Trigonal Ni2SSe2 from first principles

This crystal was built from Mn2SSe2 (R-3m) by replacing Mn by Ni.

VASP relaxed the cell in rev-vdW-DF2, with PBE PAW potentials (S, Ni, Se), a 500 eV cutoff, Gaussian smearing of 0.1 eV.

Computing times, on virtual CPUs of a shared Intel Xeon server
Method | k-points | One run
rev-vdW-DF2 (VASP) | 12×12×12 | not given
r2SCAN+rVV10 (VASP) | 12×12×12 | not given
HSE06 (VASP) | 7×7×7 | not given
PBEsol+DMFT (w2dynamics) | 12×12×12 | 7.9 min on 8 CPUs
One run is the wall time to compute the 5-atom cell from scratch, at fixed geometry with those k-points, plus any analysis of its bands, orbitals and charges, which differs between methods. DMFT's k-points and times are for primitive cells, which can have fewer atoms, and one run covers its bands and all the iterations of its loop.

The properties listed below are for a state with no moment on Ni. The formation energy's elemental references include the S8 molecule. The density of states is a broadened average over interpolated bands, and can be 20% or more from the value at the Fermi level itself.

The crystal is trigonal (R-3m). Its primitive cell in extended XYZ format, in Å:
5
Lattice="1.7319 2.9998 0 -1.7319 2.9998 0 0 -1.9999 7.7254" pbc="T T T"
S 0 0 0
Ni 0 2 1.425
Ni 0 2 6.3
Se 0 0 5.073
Se 0 4 2.653

Method | Formation energy (eV/atom) | Volume per atom (Å³) | Density of states at E_F (states/eV per atom)
rev-vdW-DF2 | −0.292 | 16.05 | 0.62

It has no band gap in rev-vdW-DF2, and the states at the Fermi level are mainly Ni d and Se p. Dynamical mean-field theory (PBEsol+DMFT in w2dynamics; U = 8.5 eV and J = 0.93 eV on Ni d; a static U of 3 eV on S p and 3 eV on Se p) describes the paramagnet at 600 K. Such results depend on U and J, and some true Mott insulators stay metals. The paramagnet is a Fermi liquid. It has a mass enhancement of 1.3 and no large unscreened d moment.